Relaxed structures: CuBC4N4

In CuBC4N4, one B atom in 4 was replaced by F, Co or Ni. All runs used one cell of 40 atoms, in which the atoms and the lattice relaxed.

CuBC4N4 (P-43m), relaxed in HSE12s:
{"group": "P-43m", "cell": {"a": 5.444}, "sites": [["B", "1b", 0.5, 0.5, 0.5], ["C", "4e", 0.3323, 0.3323, 0.6677], ["Cu", "1a", 0, 0, 0], ["N", "4e", 0.2114, 0.2114, 0.7886]]}

Co substituting for B in CuBC4N4 (P-43m), 1 in 4, spin-polarized, relaxed in PBEsol:
40
Lattice="5.1304 5.5678 5.5681 -5.1307 5.5657 -5.5657 -5.1302 -5.5654 5.5654" pbc="T T T"
B -2.571 2.786 -2.777
C -6.817 1.86 -1.842
C -3.456 3.72 -1.849
C -1.883 7.167 -1.59
N -4.045 4.437 -1.153
N -6.227 1.166 -1.124
N -1.191 6.497 -0.92
Cu -5.198 0.077 0.08
Cu 0.059 5.499 0.078
N -9.082 0.929 0.933
N -4.045 6.73 1.14
N -6.227 -1.126 1.169
N -4.221 1.247 1.249
N -0.916 4.328 1.249
C -8.393 1.6 1.604
C -6.817 -1.844 1.863
C -3.501 1.889 1.891
C -1.635 3.686 1.891
C 1.675 7.42 1.863
C -1.687 9.279 1.855
B -2.571 -2.78 2.788
B -2.568 2.787 2.79
Co 2.555 2.786 2.791
C -6.817 -3.714 3.715
C -3.455 -1.852 3.722
C -1.636 1.888 3.689
C -3.501 3.686 3.688
C 1.867 3.973 3.977
N -0.919 1.245 4.332
N -4.221 4.328 4.33
N -4.043 -1.156 4.44
N 4.034 6.701 4.411
N 1.179 4.644 4.648
Cu 0.057 0.074 5.502
Cu 5.063 5.497 5.5
N -1.191 -0.925 6.502
N -4.043 1.137 6.733
N 4.034 4.408 6.703
C -1.883 -1.595 7.171
C 1.675 1.86 7.423

Co substituting for B in CuBC4N4 (P-43m), 1 in 4, spin-polarized, relaxed in HSE06:
40
Lattice="5.2636 5.6253 5.6249 -5.2631 5.6256 -5.6256 -5.264 -5.6261 5.6261" pbc="T T T"
C -7.01 3.742 -3.742
B -2.637 2.816 -2.807
C -7.01 1.89 -1.871
C -3.527 3.755 -1.884
C -1.907 7.213 -1.579
N -6.417 1.213 -1.159
N -4.12 4.468 -1.209
N -1.223 6.556 -0.922
Cu -5.359 0.099 0.103
Cu 0.085 5.527 0.107
N -9.309 0.932 0.936
N -6.417 -1.163 1.216
N -4.12 6.844 1.166
N 1.143 6.788 1.221
N -4.298 1.283 1.286
N -0.984 4.346 1.288
C -8.622 1.587 1.591
C -7.01 -1.875 1.893
C -3.579 1.914 1.918
C -1.704 3.716 1.918
C 1.736 7.502 1.895
B -2.637 -2.81 2.819
B -2.642 2.815 2.819
Co 2.631 2.816 2.818
C -7.01 -3.746 3.745
C -1.705 1.914 3.72
C -3.579 3.716 3.72
C -3.528 -1.887 3.758
C 1.905 4.044 4.047
N -0.985 1.284 4.35
N -4.298 4.348 4.351
N 4.111 6.794 4.421
N -4.121 -1.213 4.472
N 1.218 4.698 4.702
Cu 0.085 0.104 5.53
Cu 5.168 5.532 5.535
N -1.223 -0.926 6.56
N 4.11 4.418 6.797
C -1.908 -1.582 7.216
C 1.736 1.892 7.505

Ni substituting for B in CuBC4N4 (P-43m), 1 in 4, spin-polarized, relaxed in PBEsol:
{"group": "I-42m", "cell": {"a": 11.327, "c": 9.716}, "sites": [["B", "2a", 0, 0, 0], ["B", "4c", 0, 0.5, 0], ["C", "8i", 0.0797, 0.0797, 0.9052], ["C", "8i", 0.1086, 0.1086, 0.4497], ["C", "16j", 0.0819, 0.4168, 0.0902], ["Cu", "8i", 0.245, 0.245, 0.746], ["N", "8i", 0.1378, 0.1378, 0.8345], ["N", "8i", 0.1689, 0.1689, 0.3817], ["N", "16j", 0.1438, 0.3524, 0.1486], ["Ni", "2b", 0, 0, 0.5]]}

Ni substituting for B in CuBC4N4 (P-43m), 1 in 4, spin-polarized, relaxed in r2SCAN:
{"group": "I-42m", "cell": {"a": 11.423, "c": 9.613}, "sites": [["B", "2a", 0, 0, 0], ["B", "4c", 0, 0.5, 0], ["C", "8i", 0.0793, 0.0793, 0.9042], ["C", "8i", 0.1089, 0.1089, 0.4515], ["C", "16j", 0.0812, 0.417, 0.0912], ["Cu", "8i", 0.2454, 0.2454, 0.7457], ["N", "8i", 0.1366, 0.1366, 0.8332], ["N", "8i", 0.1695, 0.1695, 0.3864], ["N", "16j", 0.1417, 0.3526, 0.1492], ["Ni", "2b", 0, 0, 0.5]]}

Ni substituting for B in CuBC4N4 (P-43m), 1 in 4, spin-polarized, relaxed in HSE12s:
{"group": "I-42m", "cell": {"a": 11.479, "c": 9.896}, "sites": [["B", "2a", 0, 0, 0], ["B", "4c", 0, 0.5, 0], ["C", "8i", 0.0787, 0.0787, 0.907], ["C", "8i", 0.1105, 0.1105, 0.4523], ["C", "16j", 0.0806, 0.418, 0.0892], ["Cu", "8i", 0.2467, 0.2467, 0.747], ["N", "8i", 0.135, 0.135, 0.8383], ["N", "8i", 0.1694, 0.1694, 0.3878], ["N", "16j", 0.1398, 0.356, 0.1473], ["Ni", "2b", 0, 0, 0.5]]}
